Tetragonal Ba4Co6WO16 from first principles

The starting structure is that of Sr4Al6WO16 (I-43m), with Al replaced by Co, and Sr replaced by Ba.

Method
VASP relaxed the atoms and the lattice in PBE+U, with PBE PAW potentials (O, Co, Ba_sv_GW, W_sv), a 520 eV cutoff, Gaussian smearing of 0.05 eV, U = 3.32 eV on Co d, U = 6.2 eV on W d and 3×3×3 k-points along the computed cell's own vectors. r2SCAN was run once at that geometry, with no U, from the same starting spins. The spins are collinear and spin–orbit coupling is left out, so no moment has an orbital part. An atom's moment is the part within a sphere round it, so the atoms' moments needn't add up to the cell's. In a test, such moments on V to Ni lay typically 0.2 to 0.4 μB from measured ordered moments. In a test, a search of spin orders like the one below ended with antiparallel spins for three in four known antiferromagnets, and with parallel ones for seven in eight ferromagnets.

Computing times, on virtual CPUs of a shared Intel Xeon server
Method | k-points | Work | Runs | Total CPU time
PBE+U (VASP) | 3×3×3 | 1 cell of 27 atoms, relaxed | 63 | 55 h
r2SCAN (VASP) | 3×3×3 | 1 cell of 27 atoms, fixed geometry | 1 | 1.9 h
A total includes any relaxation, mostly from another method's geometry, and further runs for band edges, spin states, other properties or references, whose cells and meshes can differ.

A machine-learned potential finds that the relaxed structure, once disturbed, distorts and gains about 11 meV per atom or more. The PBE+U formation energy is against the pure elements, each relaxed by the same method but with no U on Co or W. It includes the fitted corrections of Wang et al. (2021) that the Materials Project uses: −0.687 eV for each O, −1.638 eV for each Co and −4.438 eV for each W. In a test on known compounds, such values lay typically 0.05 eV per atom from measured enthalpies, and over 0.18 in one case of ten. It doesn't show whether the crystal is stable against other compounds.

Structure
The crystal is tetragonal, I-4m2 (No. 119), with a = 9.880 Å, c = 9.922 Å. These and the sites are of the conventional cell, and the computed one has 27 atoms.

Element | Site | Position | Spin moment in PBE+U (μB) | Spin moment in r2SCAN (μB)
O | 8g | 0.3293, 0.3293, 0 | 0.31 | 0.34
O | 8i | 0.3495, 0, 0.3565 | 0.05 | 0.05
O | 8i | 0, 0.3205, 0.3129 | 0.21 | 0.27
O | 8i | 0.1500, 0, 0.1072 | 0.00 | 0.00
Co | 8i | 0, 0.2525, 0.4875 | 2.92 | 2.80
Co | 2c | 0, 1/2, 1/4 | 2.22 | 2.23
Co | 2d | 1/2, 0, 1/4 | −2.72 | −2.57
Ba | 8h | 0.2597, 0.2403, 1/4 | 0.01 | 0.01
W | 2a | 0, 0, 0 | 0.00 | 0.00

Results
Property | Method and value
Net spin moment of the 27-atom cell | PBE+U gives 14.00 μB, r2SCAN gives 13.99 μB
Formation energy | PBE+U gives −2.051 eV/atom
Volume | PBE+U gives 17.93 Å³ per atom

In PBE+U the state given has antiparallel spins that don't cancel, and a gap at the computed k-points. Its spins started with sizes of 4 μB on Co. The crystal was first relaxed from a start with parallel spins, and two other patterns of signs were then tried at that geometry. The lower lay 110 meV per atom of Co below the first state, so it was relaxed in its turn and is the one given. The first had parallel spins, with a net moment of 23.04 μB for this cell. An order that wasn't tried may lie lower. The relaxation kept the symmetry of the atoms and their starting spins. Any distortions of under 0.02 Å were then averaged out. The crystal started in the space group I-43m and ended in I-4m2. That change may belong to this one state at 0 K, and need not be seen in a sample.